Relaxed structures from a DFT study of In on Ge's site in GeO2 (P42/mnm)

They can include metastable forms and reference structures, such as a clean host or a free molecule. Learned potentials proposed many of the starting structures, and made any amorphous part.

A periodic cell (Ge31InO64, charge -1), relaxed in r2SCAN:
96
Lattice="0 8.8233 -5.7402 8.8233 0 -5.7402 -8.8233 0 -5.7402" pbc="T T T"
O 0.907 7.913 -15.623
O -1.365 7.463 -14.34
O 0.855 3.552 -12.923
O -0.86 5.269 -12.91
Ge -2.206 6.619 -12.914
Ge 2.212 6.612 -12.914
O -3.557 7.963 -12.909
O 0.861 7.962 -12.892
O 5.271 7.969 -12.923
O -1.338 3.046 -11.482
Ge 0.001 4.401 -11.482
O 1.354 5.748 -11.482
O -3.066 5.758 -11.482
O 7.381 7.385 -11.482
O -5.781 7.489 -11.482
O -1.351 7.475 -11.481
O 3.075 7.471 -11.482
O -3.553 3.553 -10.053
O -5.271 5.273 -10.054
O -0.86 5.269 -10.054
Ge 2.212 6.612 -10.05
O -3.558 7.964 -10.054
O 0.861 7.962 -10.072
Ge -2.205 2.206 -10.026
Ge 2.231 2.233 -10.045
O 0.854 3.552 -10.04
O 5.268 3.555 -10.041
O 3.555 5.271 -10.041
Ge -6.62 6.619 -10.026
Ge -2.206 6.619 -10.049
Ge 6.592 6.594 -10.044
O 5.27 7.968 -10.041
O -0.909 0.911 -9.884
Ge -0.002 0.001 -8.579
O -3.109 1.377 -8.591
O 1.363 1.363 -8.6
O 5.714 1.377 -8.632
O -5.751 3.075 -8.62
O -1.377 3.111 -8.591
O 3.072 3.075 -8.603
O 7.446 3.11 -8.632
Ge -4.412 4.413 -8.613
Ge -0.001 4.413 -8.612
Ge 4.411 4.413 -8.611
O -7.446 5.714 -8.591
O 1.377 5.714 -8.633
O -3.074 5.75 -8.62
O 5.75 5.75 -8.603
O -5.716 7.449 -8.591
O 3.108 7.449 -8.632
O -1.364 7.463 -8.624
O 0.907 7.913 -7.34
O -5.272 0.857 -7.183
O -0.863 0.864 -7.151
O 3.556 0.862 -7.17
Ge -6.592 2.233 -7.179
Ge -2.213 2.213 -7.174
Ge 2.204 2.206 -7.173
Ge 6.618 2.205 -7.197
O -3.556 3.555 -7.182
O 0.859 3.556 -7.17
O 5.27 3.553 -7.17
O -5.269 5.271 -7.183
O -0.855 5.274 -7.183
O 3.553 5.273 -7.17
Ge -2.231 6.594 -7.179
Ge 2.204 6.619 -7.198
Ge -4.425 0.003 -5.742
Ge 0 0.001 -5.742
Ge 4.423 0 -5.742
O 1.349 1.35 -5.741
O 5.778 1.338 -5.742
O -7.383 1.441 -5.742
O -3.076 1.355 -5.742
O -5.72 3.106 -5.741
O -1.356 3.077 -5.742
O 3.065 3.067 -5.742
Ge -4.412 4.413 -5.741
Ge -0.002 4.424 -5.742
Ge 4.411 4.412 -5.741
O -3.103 5.72 -5.742
O 1.337 5.778 -5.742
O -5.272 0.857 -4.3
O -0.862 0.864 -4.332
O 3.556 0.861 -4.313
Ge -2.213 2.214 -4.31
Ge 2.205 2.206 -4.31
O 0.859 3.556 -4.313
O -0.855 5.273 -4.301
Ge -4.412 0.001 -2.872
Ge -0.001 0.001 -2.905
Ge 4.411 0.001 -2.871
O 1.363 1.364 -2.883
Ge 0 4.413 -2.871
O -0.91 0.91 -1.6
In 0.001 0 -0.001

A periodic cell (Ge31InO64, charge +1), relaxed in r2SCAN:
96
Lattice="0 8.8233 -5.7402 8.8233 0 -5.7402 -8.8233 0 -5.7402" pbc="T T T"
O 1.1 8.294 -15.798
O 1.309 5.851 -14.408
O -1.29 7.453 -14.393
O 0.869 3.494 -12.933
O -0.83 5.261 -12.921
Ge -2.173 6.634 -12.928
Ge 2.198 6.628 -12.931
O -3.525 7.991 -12.927
O 0.859 7.987 -12.923
O 5.305 7.951 -12.908
O 2.933 2.923 -11.472
O -1.332 3.048 -11.487
Ge 0.012 4.393 -11.482
Ge 4.359 4.386 -11.481
Ge -4.407 4.456 -11.506
O 1.343 5.741 -11.502
O 5.668 5.696 -11.492
O -3.044 5.77 -11.499
O -5.705 7.465 -11.501
O -1.321 7.468 -11.492
O 3.077 7.453 -11.496
Ge 4.427 8.807 -11.482
O 1.461 0.69 -10.915
O 0.842 3.461 -10.053
O 5.194 3.524 -10.057
O -3.553 3.576 -10.079
O -0.843 5.25 -10.054
O 3.497 5.225 -10.059
O -5.25 5.266 -10.056
Ge -6.508 6.607 -10.07
Ge -2.176 6.618 -10.058
Ge 2.199 6.607 -10.063
O 0.871 7.958 -10.086
Ge -2.25 2.257 -10.013
Ge 6.555 6.538 -10.044
O -3.522 7.953 -10.045
O 5.289 7.96 -10.044
Ge 2.236 2.145 -9.921
O -0.936 0.969 -9.831
O -5.71 3.091 -8.694
O 7.392 3.187 -8.663
Ge 0.023 8.806 -8.666
O -3.145 1.4 -8.586
O 5.75 1.379 -8.62
O -1.411 3.132 -8.574
O 3.066 3.074 -8.571
Ge -4.388 4.422 -8.621
Ge 0.008 4.391 -8.608
Ge 4.382 4.422 -8.613
O -3.073 5.737 -8.632
O 1.347 5.737 -8.636
O 5.741 5.754 -8.594
O -5.704 7.455 -8.603
O -1.358 7.463 -8.608
O 3.085 7.46 -8.641
Ge -4.354 8.821 -8.591
Ge 4.408 8.817 -8.617
Ge -0.044 0.087 -8.532
O 1.343 1.379 -8.486
Ge -6.511 2.271 -7.322
O 0.858 7.981 -7.269
O -5.321 0.838 -7.157
O 3.589 0.862 -7.157
Ge -2.233 2.224 -7.162
Ge 6.595 2.284 -7.225
O -3.628 3.523 -7.164
O 0.876 3.578 -7.152
O 5.247 3.568 -7.174
O -5.344 5.205 -7.194
O -0.859 5.254 -7.191
O 3.524 5.287 -7.181
Ge -2.241 6.531 -7.19
Ge 2.156 6.668 -7.201
O -0.901 0.874 -7.121
Ge 2.231 2.225 -7.128
In 8.37 0.114 -5.826
O 5.865 1.291 -5.757
Ge -4.386 0.001 -5.725
Ge 0 0.012 -5.739
O 1.357 1.35 -5.737
O -3.081 1.359 -5.739
O -1.37 3.088 -5.742
O 3.087 3.084 -5.735
Ge -0.006 4.436 -5.743
O 1.32 5.843 -5.718
O -1.415 7.253 -5.734
O -0.848 0.87 -4.335
O 3.581 0.864 -4.329
Ge -2.211 2.217 -4.315
Ge 2.218 2.207 -4.347
O 0.875 3.57 -4.312
O -0.874 5.258 -4.313
O -5.181 0.875 -4.25
O 1.418 1.343 -2.908
Ge -0.01 4.419 -2.896
O -0.818 1.097 -1.721

A periodic cell (Ge77InO156, charge -1), relaxed in r2SCAN:
234
Lattice="0 13.235 2.8701 -13.235 0 2.8701 8.8233 4.4117 11.4803" pbc="T T T"
In 0 0 0
O -5.273 0.86 1.433
O -0.86 5.274 1.433
Ge -2.205 2.205 1.459
O -0.912 0.913 1.611
O -7.477 1.352 2.87
O -3.114 1.381 2.9
O 1.367 1.367 2.881
O -11.78 1.455 2.87
O -10.116 3.119 2.87
O -5.758 3.065 2.872
O -1.381 3.114 2.9
Ge -8.804 4.431 2.87
Ge -4.411 4.411 2.871
Ge -0.007 4.419 2.876
O -7.47 5.766 2.87
O -3.064 5.758 2.872
O 1.349 5.762 2.872
O -5.766 7.47 2.87
O -1.353 7.477 2.871
Ge -4.431 8.805 2.87
Ge -0.001 8.832 2.869
O -3.119 10.116 2.87
O -1.456 11.781 2.87
O -9.663 0.867 4.317
Ge -10.992 2.244 4.311
Ge -6.62 2.208 4.307
Ge -2.21 2.21 4.316
Ge 2.207 2.207 4.308
O -12.369 3.573 4.318
O -7.947 3.57 4.312
O -3.561 3.561 4.312
O 0.859 3.561 4.31
O -9.667 5.291 4.311
O -5.275 5.275 4.303
O -0.854 5.286 4.314
Ge -11.029 6.619 4.306
Ge -6.621 6.62 4.308
Ge -2.208 6.62 4.307
Ge 2.204 6.622 4.305
O -3.571 7.947 4.312
O -7.966 7.966 4.305
O 0.858 7.964 4.303
O -9.681 9.681 4.306
O -5.291 9.667 4.311
O -0.867 9.664 4.317
Ge -6.619 11.029 4.306
Ge -2.244 10.993 4.311
O -3.573 12.369 4.318
O 0.911 12.322 4.482
O -5.758 3.065 5.742
O -1.349 3.071 5.747
O 3.066 3.065 5.739
Ge -8.817 4.422 5.742
Ge -4.415 4.416 5.735
Ge 0.001 4.416 5.742
O -7.476 5.766 5.742
O -3.064 5.759 5.742
O 1.347 5.763 5.74
O -10.172 7.482 5.741
O -5.766 7.476 5.742
O -1.35 7.477 5.745
O 3.062 7.478 5.74
Ge -8.827 8.827 5.74
Ge -4.422 8.817 5.743
Ge 0.005 8.819 5.745
O -11.9 10.188 5.739
O -7.482 10.172 5.742
O -10.189 11.901 5.739
O -5.763 11.886 5.742
Ge -8.832 13.236 5.739
Ge -4.419 13.242 5.746
O -10.154 3.082 5.753
O 1.381 10.122 5.768
O -3.082 10.154 5.753
O -1.367 11.869 5.751
Ge 0 13.236 5.787
Ge -6.619 2.207 7.177
Ge -2.206 2.206 7.175
O -7.961 3.56 7.176
O -3.554 3.554 7.164
O 0.861 3.556 7.174
O 5.264 3.553 7.17
O -9.68 5.278 7.176
O -5.275 5.275 7.163
O -0.856 5.273 7.176
O 3.54 5.265 7.167
Ge -6.623 6.623 7.177
Ge -2.206 6.619 7.176
Ge 2.205 6.617 7.175
O -7.969 7.969 7.175
O -3.559 7.961 7.176
O 0.852 7.952 7.183
O -9.683 9.683 7.173
O -5.278 9.681 7.176
O -0.858 9.677 7.18
O 3.558 9.677 7.185
Ge -11.031 11.03 7.197
Ge -6.622 11.032 7.175
Ge -2.207 11.029 7.178
Ge 2.209 11.025 7.184
O -7.964 12.377 7.173
O -3.561 12.376 7.18
O 0.861 12.373 7.217
O -5.286 14.089 7.184
O -0.862 14.097 7.217
O -5.76 3.063 8.603
O -1.34 3.063 8.603
O 3.065 3.062 8.606
Ge -8.825 4.414 8.608
Ge -4.412 4.413 8.588
Ge 0.004 4.412 8.608
Ge 4.408 4.417 8.605
O -7.483 5.764 8.603
O -3.062 5.76 8.602
O 1.351 5.759 8.61
O 5.711 5.792 8.582
O -5.764 7.484 8.603
O -1.347 7.478 8.611
O 3.067 7.474 8.61
Ge -8.829 8.828 8.611
Ge -4.413 8.826 8.608
Ge 0.001 8.821 8.613
Ge 4.417 8.819 8.61
O -7.479 10.173 8.611
O -3.065 10.169 8.61
O 1.352 10.163 8.617
O -10.123 11.855 8.638
O -5.763 11.888 8.61
O -1.35 11.887 8.618
O 3.071 11.883 8.617
Ge -8.819 13.23 8.616
Ge -4.416 13.235 8.613
Ge 0 13.234 8.633
Ge 4.413 13.233 8.612
O -7.477 14.585 8.615
O -3.071 14.584 8.618
O 1.348 14.584 8.617
O -3.55 3.55 10.003
O 0.874 3.558 10.036
O -5.273 5.274 10.003
O -0.851 5.271 10.04
O 3.552 5.27 10.047
Ge -6.621 6.622 10.036
Ge -2.205 6.618 10.042
Ge 2.21 6.615 10.045
Ge 6.619 6.617 10.024
O -7.97 7.97 10.035
O -3.553 7.97 10.04
O 0.866 7.966 10.044
O 5.271 7.964 10.047
O -5.264 9.695 10.037
O -0.853 9.686 10.044
O 3.557 9.678 10.046
Ge -6.617 11.03 10.045
Ge -2.206 11.028 10.044
Ge 2.211 11.024 10.044
O -3.556 12.374 10.044
O 5.268 12.369 10.044
O -5.273 14.091 10.047
O 3.549 14.087 10.044
Ge 2.207 15.44 10.044
O -7.952 12.382 10.053
O 0.863 12.372 10.057
O -9.676 14.094 10.05
O -0.858 14.093 10.057
Ge -4.412 4.411 11.434
Ge 0.007 4.405 11.474
Ge 4.42 4.411 11.481
O 5.777 5.747 11.481
O -3.045 5.778 11.47
O 1.351 5.761 11.478
O -5.792 7.525 11.452
O -1.33 7.493 11.467
O 3.07 7.475 11.479
O 7.488 7.459 11.482
Ge -4.417 8.828 11.475
Ge 0.01 8.83 11.478
Ge 4.415 8.82 11.48
O -7.474 10.169 11.48
O -3.061 10.17 11.476
O 1.354 10.171 11.478
O 5.761 10.165 11.479
O -5.759 11.884 11.481
O -1.348 11.888 11.478
O 3.064 11.881 11.478
Ge -4.413 13.231 11.479
Ge 0.003 13.231 11.485
Ge 4.405 13.225 11.478
O -7.478 14.582 11.481
O -3.063 14.576 11.473
O 1.347 14.582 11.478
O 5.742 14.564 11.467
O -5.323 5.324 12.739
O -0.839 5.278 12.902
Ge 2.208 6.618 12.915
Ge -2.168 6.654 12.91
O -3.545 7.983 12.904
O 0.879 7.98 12.909
O 5.269 7.966 12.915
O -5.27 9.683 12.917
O -0.841 9.7 12.908
O 3.554 9.681 12.915
Ge -6.615 11.025 12.916
Ge -2.204 11.027 12.913
Ge 2.209 11.027 12.912
Ge 6.617 11.028 12.915
O -3.558 12.361 12.907
O 0.863 12.372 12.918
O 5.255 12.356 12.91
O -5.271 14.086 12.911
O -0.851 14.086 12.908
O 3.535 14.077 12.908
O 7.958 14.074 12.902
Ge -6.619 15.44 12.912
Ge -2.202 15.437 12.905
Ge 2.208 15.438 12.913
Ge 6.58 15.403 12.91
O 5.251 16.78 12.904
O -3.059 10.17 14.35
O -5.761 11.885 14.349
O -1.347 11.889 14.349
Ge -4.405 13.228 14.344
Ge -0.001 13.236 14.35
O -3.03 14.533 14.321
O 1.346 14.582 14.349
O -5.779 16.28 14.34
O -1.298 16.266 14.321
Ge -4.411 8.815 14.351
O 3.065 16.295 14.35
O -3.501 16.734 15.609
O -3.552 12.373 15.787
Ge -2.207 15.442 15.762
O 0.861 16.787 15.787

A periodic cell (Ge31InO64, charge -1), relaxed in HSE06:
96
Lattice="0 8.8233 -5.7402 8.8233 0 -5.7402 -8.8233 0 -5.7402" pbc="T T T"
O 0.907 7.915 -15.608
O -1.371 7.455 -14.34
O 0.852 3.559 -12.923
O -0.857 5.262 -12.91
Ge -2.206 6.619 -12.915
Ge 2.213 6.611 -12.912
O -3.564 7.967 -12.91
O 0.857 7.966 -12.888
O 5.264 7.971 -12.922
O -1.339 3.038 -11.482
Ge -0.001 4.401 -11.482
O -3.062 5.763 -11.482
O 1.358 5.753 -11.482
O -5.788 7.487 -11.482
O -1.357 7.468 -11.482
O 3.07 7.466 -11.482
O -3.557 3.557 -10.053
O -5.267 5.269 -10.053
O -0.858 5.262 -10.053
Ge 2.213 6.611 -10.051
O -3.564 7.967 -10.053
O 0.857 7.967 -10.075
Ge -2.202 2.203 -10.023
Ge 2.235 2.237 -10.044
O 0.852 3.559 -10.041
O 5.264 3.559 -10.04
O 3.559 5.266 -10.04
Ge -6.622 6.623 -10.023
Ge -2.206 6.619 -10.049
Ge 6.587 6.589 -10.044
O 5.264 7.971 -10.041
O -0.908 0.91 -9.869
Ge -0.001 0.001 -8.572
O -3.101 1.378 -8.589
O 1.37 1.371 -8.6
O 5.722 1.378 -8.634
O -5.753 3.072 -8.621
O -1.378 3.102 -8.589
O 3.07 3.072 -8.603
O 7.445 3.102 -8.634
Ge -4.412 4.413 -8.613
Ge -0.001 4.413 -8.612
Ge 4.411 4.413 -8.61
O -7.446 5.723 -8.589
O 1.377 5.723 -8.634
O -3.072 5.753 -8.621
O 5.752 5.753 -8.603
O -5.723 7.448 -8.589
O 3.1 7.447 -8.634
O -1.371 7.455 -8.624
O 0.907 7.915 -7.355
O -5.265 0.855 -7.183
O 3.562 0.859 -7.17
Ge -6.588 2.237 -7.179
Ge -2.215 2.215 -7.172
Ge 2.205 2.206 -7.174
Ge 6.621 2.202 -7.2
O -3.56 3.559 -7.184
O 0.856 3.563 -7.17
O 5.266 3.557 -7.17
O -5.265 5.266 -7.184
O -0.853 5.266 -7.183
O 3.556 5.268 -7.17
Ge -2.236 6.589 -7.18
Ge 2.201 6.623 -7.2
O -0.858 0.859 -7.148
Ge -4.424 0.001 -5.742
Ge -0.001 0.001 -5.742
Ge 4.423 0.001 -5.742
O 5.786 1.339 -5.742
O -3.071 1.359 -5.742
O 1.355 1.357 -5.742
O -7.368 1.456 -5.742
O -5.719 3.107 -5.742
O -1.359 3.072 -5.742
O 3.061 3.063 -5.742
Ge -4.412 4.413 -5.742
Ge 0 4.424 -5.742
Ge 4.411 4.412 -5.741
O -3.105 5.718 -5.742
O 1.338 5.787 -5.742
O -1.457 7.369 -5.742
O -5.265 0.854 -4.301
O -0.858 0.859 -4.335
O 3.562 0.859 -4.313
Ge -2.214 2.215 -4.311
Ge 2.205 2.206 -4.309
O 0.856 3.563 -4.313
O -0.853 5.266 -4.301
Ge -4.412 0.001 -2.872
Ge -0.001 0.001 -2.911
Ge 4.411 0.001 -2.871
O 1.37 1.371 -2.883
Ge -0.001 4.413 -2.872
O -0.909 0.909 -1.615
In 0 0.001 -0.001

A periodic cell (Ge31InO64, net moment 1 μB), relaxed in HSE06:
96
Lattice="0 8.8233 -5.7402 8.8233 0 -5.7402 -8.8233 0 -5.7402" pbc="T T T"
O 0.921 7.898 -15.576
O -1.337 7.459 -14.358
O 0.855 3.562 -12.931
O -0.854 5.264 -12.919
Ge -2.202 6.614 -12.911
Ge 2.202 6.618 -12.915
O -3.555 7.966 -12.915
O 0.839 7.982 -12.892
O 5.258 7.965 -12.931
O -1.338 3.029 -11.486
Ge -0.002 4.4 -11.487
Ge 4.396 4.423 -11.483
O -3.062 5.754 -11.486
O 1.351 5.758 -11.49
O -5.796 7.483 -11.47
O -1.356 7.467 -11.483
O 3.062 7.468 -11.49
Ge 4.42 8.822 -11.487
Ge 2.239 2.246 -10.055
O -3.553 3.549 -10.058
O -5.237 5.233 -10.058
O -0.858 5.256 -10.057
Ge -2.206 6.61 -10.053
Ge 2.208 6.612 -10.053
Ge 6.573 6.581 -10.056
O -3.568 7.961 -10.055
O 0.857 7.963 -10.071
Ge -2.216 2.213 -10.023
O 0.851 3.554 -10.044
O 5.251 3.569 -10.044
O 3.549 5.27 -10.043
Ge -6.524 6.521 -10.043
O 5.266 7.969 -10.044
O -0.91 0.908 -9.855
Ge 0 8.82 -8.655
O 1.361 1.334 -8.617
O -3.102 1.378 -8.588
O 5.712 1.385 -8.64
O -5.748 3.067 -8.623
O -1.382 3.099 -8.588
O 3.057 3.063 -8.605
O 7.433 3.109 -8.641
Ge -4.397 4.393 -8.606
Ge -0.002 4.411 -8.614
Ge 4.401 4.418 -8.617
O -3.07 5.746 -8.623
O 1.37 5.726 -8.634
O -7.465 5.752 -8.619
O 5.757 5.763 -8.604
O -1.37 7.45 -8.627
O 3.095 7.45 -8.634
O -5.754 7.46 -8.618
Ge -0.071 0.068 -8.5
O 0.897 7.923 -7.336
O -5.266 0.846 -7.181
O 3.557 0.851 -7.179
Ge -6.591 2.226 -7.186
Ge -2.236 2.233 -7.167
Ge 2.206 2.199 -7.172
Ge 6.609 2.211 -7.21
O -3.567 3.564 -7.175
O 0.854 3.553 -7.174
O 5.264 3.555 -7.185
O -5.276 5.271 -7.199
O -0.85 5.263 -7.182
O 3.552 5.268 -7.17
Ge -2.231 6.586 -7.185
Ge 2.191 6.629 -7.209
O -0.886 0.883 -7.106
In 8.759 0.058 -5.774
O -5.73 3.108 -5.751
Ge 4.427 4.393 -5.76
O -3.113 5.726 -5.751
Ge -4.415 0.007 -5.743
Ge -0.004 0.002 -5.72
O 5.793 1.334 -5.746
O -7.367 1.434 -5.735
O -3.082 1.367 -5.739
O 1.353 1.353 -5.742
O -1.37 3.078 -5.739
O 3.066 3.058 -5.745
Ge -0.01 4.412 -5.743
O 1.337 5.794 -5.73
O -1.438 7.362 -5.736
O -5.27 0.854 -4.305
O -0.863 0.859 -4.332
O 3.565 0.855 -4.318
Ge -2.222 2.219 -4.312
Ge 2.21 2.203 -4.311
O 0.859 3.565 -4.315
O -0.858 5.267 -4.305
Ge -4.403 0.012 -2.879
Ge 4.409 -0.001 -2.874
O 1.371 1.366 -2.887
Ge -0.016 4.399 -2.879
O -0.925 0.925 -1.649

A periodic cell (Ge31InO64, charge +1), relaxed in HSE06:
96
Lattice="0 8.8233 -5.7402 8.8233 0 -5.7402 -8.8233 0 -5.7402" pbc="T T T"
O 1.118 8.328 -15.756
O 1.328 5.843 -14.409
O -1.306 7.457 -14.384
O 0.872 3.502 -12.937
O -0.825 5.253 -12.928
Ge -2.173 6.634 -12.929
Ge 2.195 6.63 -12.936
O -3.543 7.989 -12.927
O 0.848 7.998 -12.924
O 5.29 7.952 -12.913
O -1.325 3.036 -11.494
Ge -4.389 4.444 -11.512
Ge 0.014 4.388 -11.485
Ge 4.381 4.411 -11.48
O 1.344 5.748 -11.505
O -3.035 5.768 -11.502
O -5.72 7.471 -11.497
O -1.328 7.465 -11.496
O 3.063 7.452 -11.498
Ge 4.421 8.814 -11.485
O 1.458 0.67 -10.847
O 5.19 3.533 -10.058
O -3.546 3.577 -10.074
O -0.84 5.242 -10.056
O 3.503 5.224 -10.063
O -5.228 5.261 -10.064
Ge -6.483 6.585 -10.066
Ge -2.175 6.62 -10.065
Ge 2.197 6.605 -10.065
O 0.866 7.966 -10.087
Ge -2.247 2.247 -10.016
O 0.84 3.468 -10.049
Ge 6.55 6.547 -10.041
O -3.529 7.952 -10.048
O 5.269 7.959 -10.046
Ge 2.24 2.149 -9.914
O -0.952 0.948 -9.834
O -5.71 3.099 -8.697
O 7.41 3.157 -8.666
Ge 0.016 8.807 -8.674
O -3.137 1.398 -8.582
O 5.75 1.387 -8.628
O -1.408 3.116 -8.573
O 3.065 3.07 -8.568
Ge -4.38 4.424 -8.618
Ge 0.005 4.393 -8.611
Ge 4.381 4.421 -8.615
O -3.068 5.733 -8.63
O 1.354 5.737 -8.638
O 5.75 5.756 -8.6
O -5.702 7.445 -8.605
O -1.365 7.449 -8.619
O 3.08 7.453 -8.642
Ge 4.406 8.816 -8.618
Ge -0.054 0.107 -8.522
O 1.34 1.407 -8.473
Ge -6.496 2.29 -7.327
O 0.862 7.98 -7.297
O -5.319 0.841 -7.164
O 3.588 0.857 -7.159
Ge -2.241 2.227 -7.161
Ge 6.599 2.271 -7.225
O -3.635 3.524 -7.161
O 5.257 3.571 -7.183
O -5.33 5.205 -7.19
O -0.858 5.258 -7.188
O 3.543 5.278 -7.18
Ge -2.247 6.535 -7.197
Ge 2.158 6.67 -7.208
O -0.896 0.879 -7.116
Ge 2.228 2.231 -7.121
O 0.867 3.593 -7.148
In 8.428 0.08 -5.826
O 5.846 1.313 -5.756
O -3.143 5.696 -5.752
Ge -4.389 0.001 -5.727
Ge 0 0.006 -5.738
O -3.08 1.359 -5.739
O 1.359 1.359 -5.734
O -5.911 2.9 -5.732
O -1.383 3.087 -5.742
O 3.083 3.08 -5.734
Ge -0.007 4.437 -5.743
O 1.33 5.859 -5.719
O -1.463 7.269 -5.737
O -0.844 0.863 -4.341
O 3.576 0.858 -4.325
Ge -2.215 2.218 -4.319
Ge 2.212 2.205 -4.349
O 0.87 3.582 -4.317
O -0.869 5.263 -4.314
O -5.173 0.874 -4.245
Ge -4.354 0 -2.852
O 1.413 1.375 -2.9
Ge -0.012 4.417 -2.898
O -0.859 1.042 -1.723

A periodic cell (Ge31InO64, charge +1), relaxed in DD-RSH-CAM:
96
Lattice="0 8.8233 -5.7402 8.8233 0 -5.7402 -8.8233 0 -5.7402" pbc="T T T"
O 1.113 8.342 -15.733
O -1.319 7.458 -14.377
O 0.874 3.511 -12.94
O -0.821 5.248 -12.932
Ge -2.175 6.634 -12.928
Ge 2.196 6.63 -12.938
O -3.552 7.99 -12.927
O 0.841 8.003 -12.923
O 5.281 7.953 -12.917
O -1.323 3.03 -11.497
Ge -4.381 4.438 -11.514
Ge 0.014 4.387 -11.487
Ge 4.394 4.423 -11.48
O -3.031 5.768 -11.503
O 1.346 5.751 -11.506
O 3.056 7.45 -11.5
O -5.73 7.477 -11.494
O -1.334 7.463 -11.497
Ge 4.42 8.816 -11.486
O 1.445 0.672 -10.813
O 5.19 3.54 -10.059
O -3.543 3.577 -10.073
O -0.837 5.238 -10.057
O 3.51 5.223 -10.064
O -5.217 5.259 -10.067
Ge -6.471 6.574 -10.065
Ge -2.178 6.62 -10.068
Ge 2.197 6.604 -10.066
O 0.861 7.97 -10.088
Ge -2.243 2.242 -10.016
O 0.84 3.475 -10.047
Ge 6.549 6.551 -10.04
O -3.534 7.954 -10.049
O 5.259 7.96 -10.045
Ge 2.241 2.148 -9.906
O -0.955 0.938 -9.836
O -5.707 3.104 -8.702
O 7.419 3.142 -8.666
O -7.482 5.84 -8.669
Ge 0.01 8.808 -8.678
O -3.13 1.398 -8.581
O 5.751 1.389 -8.632
O -1.406 3.108 -8.573
O 3.066 3.067 -8.566
Ge -4.375 4.424 -8.62
Ge 0.004 4.395 -8.611
Ge 4.383 4.419 -8.615
O -3.065 5.734 -8.629
O 1.358 5.74 -8.639
O 5.754 5.759 -8.603
O -5.706 7.441 -8.607
O -1.372 7.44 -8.624
O 3.075 7.45 -8.643
Ge 4.405 8.817 -8.618
Ge -0.057 0.117 -8.516
O 1.341 1.416 -8.467
Ge -6.489 2.3 -7.337
O 0.862 7.979 -7.311
O -5.313 0.845 -7.17
O 3.59 0.853 -7.159
Ge -2.244 2.228 -7.16
Ge 6.603 2.263 -7.226
O -3.634 3.529 -7.16
O 5.262 3.572 -7.186
O -5.319 5.205 -7.189
O -0.857 5.258 -7.186
O 3.554 5.272 -7.18
Ge -2.249 6.538 -7.199
Ge 2.16 6.671 -7.211
O -0.893 0.881 -7.112
Ge 2.226 2.233 -7.12
O 0.862 3.599 -7.146
In 8.447 0.058 -5.824
O 5.842 1.322 -5.756
O -3.138 5.697 -5.752
Ge -4.39 0.002 -5.728
Ge 0 0.005 -5.738
O -3.078 1.361 -5.739
O 1.363 1.366 -5.731
O -5.926 2.884 -5.733
O -1.388 3.083 -5.741
O 3.08 3.077 -5.734
Ge -0.008 4.437 -5.743
O 1.338 5.862 -5.721
O -1.484 7.277 -5.739
O -0.842 0.858 -4.343
O 3.578 0.854 -4.325
Ge -2.217 2.218 -4.32
Ge 2.213 2.207 -4.349
O 0.866 3.588 -4.321
O -0.866 5.264 -4.314
O -5.174 0.869 -4.245
Ge -4.356 0.002 -2.853
O 1.413 1.388 -2.9
Ge -0.013 4.415 -2.899
O -0.875 1.015 -1.717

A periodic cell (Ge31InO64, charge -1), relaxed in DD-RSH-CAM:
96
Lattice="0 8.8233 -5.7402 8.8233 0 -5.7402 -8.8233 0 -5.7402" pbc="T T T"
O 0.905 7.918 -15.604
O -1.376 7.45 -14.339
O 0.85 3.564 -12.922
O -0.855 5.258 -12.91
Ge -2.207 6.618 -12.915
Ge 2.214 6.61 -12.912
O -3.568 7.969 -12.91
O 0.853 7.971 -12.887
O 5.259 7.973 -12.922
O -1.341 3.034 -11.482
Ge -0.001 4.401 -11.482
O -3.059 5.766 -11.482
O 1.361 5.758 -11.482
O -5.791 7.484 -11.482
O -1.362 7.464 -11.482
O 3.066 7.463 -11.482
O -3.56 3.56 -10.053
O -5.265 5.266 -10.053
O -0.855 5.258 -10.053
Ge 2.213 6.61 -10.052
O -3.568 7.969 -10.053
O 0.853 7.971 -10.076
Ge -2.2 2.201 -10.021
Ge 2.237 2.239 -10.044
O 0.851 3.564 -10.041
O 5.261 3.562 -10.039
O 3.561 5.263 -10.039
Ge -6.624 6.625 -10.021
Ge -2.207 6.618 -10.048
Ge 6.585 6.587 -10.044
O 5.259 7.973 -10.041
O -0.906 0.907 -9.865
Ge -0.001 0.001 -8.57
O -3.096 1.379 -8.589
O 1.375 1.376 -8.599
O 5.728 1.379 -8.634
O -5.755 3.07 -8.62
O -1.379 3.097 -8.589
O 3.068 3.07 -8.603
O 7.445 3.096 -8.634
Ge -4.412 4.413 -8.614
Ge -0.001 4.413 -8.612
Ge 4.411 4.413 -8.61
O -7.446 5.728 -8.589
O 1.378 5.729 -8.635
O -3.07 5.755 -8.62
O 5.754 5.755 -8.603
O -5.729 7.447 -8.589
O 3.094 7.447 -8.635
O -1.376 7.45 -8.624
O 0.905 7.918 -7.359
O -5.26 0.853 -7.182
O 3.566 0.856 -7.17
Ge -6.586 2.239 -7.179
Ge -2.215 2.215 -7.172
Ge 2.206 2.207 -7.174
Ge 6.623 2.201 -7.202
O -3.562 3.562 -7.184
O 0.854 3.568 -7.17
O 5.263 3.56 -7.171
O -5.262 5.263 -7.184
O -0.851 5.261 -7.182
O 3.559 5.266 -7.171
Ge -2.238 6.587 -7.18
Ge 2.199 6.624 -7.202
O -0.854 0.855 -7.147
Ge -4.424 0.001 -5.742
Ge -0.001 0.001 -5.742
Ge 4.422 0.002 -5.742
O 5.79 1.341 -5.741
O -3.067 1.362 -5.742
O 1.36 1.361 -5.742
O -7.361 1.463 -5.742
O -5.718 3.107 -5.742
O -1.362 3.068 -5.742
O 3.058 3.06 -5.742
Ge -4.412 4.413 -5.742
Ge 0 4.424 -5.742
Ge 4.411 4.412 -5.741
O -3.106 5.718 -5.742
O 1.34 5.791 -5.742
O -1.464 7.362 -5.742
O -5.26 0.853 -4.301
O -0.854 0.855 -4.336
O 3.567 0.856 -4.313
Ge -2.215 2.215 -4.311
Ge 2.206 2.207 -4.309
O 0.854 3.567 -4.313
O -0.852 5.261 -4.301
Ge -4.412 0.001 -2.872
Ge 0 0.001 -2.913
Ge 4.411 0.001 -2.871
O 1.375 1.376 -2.884
Ge -0.001 4.413 -2.872
O -0.906 0.907 -1.619
In 0 0.001 -0.001
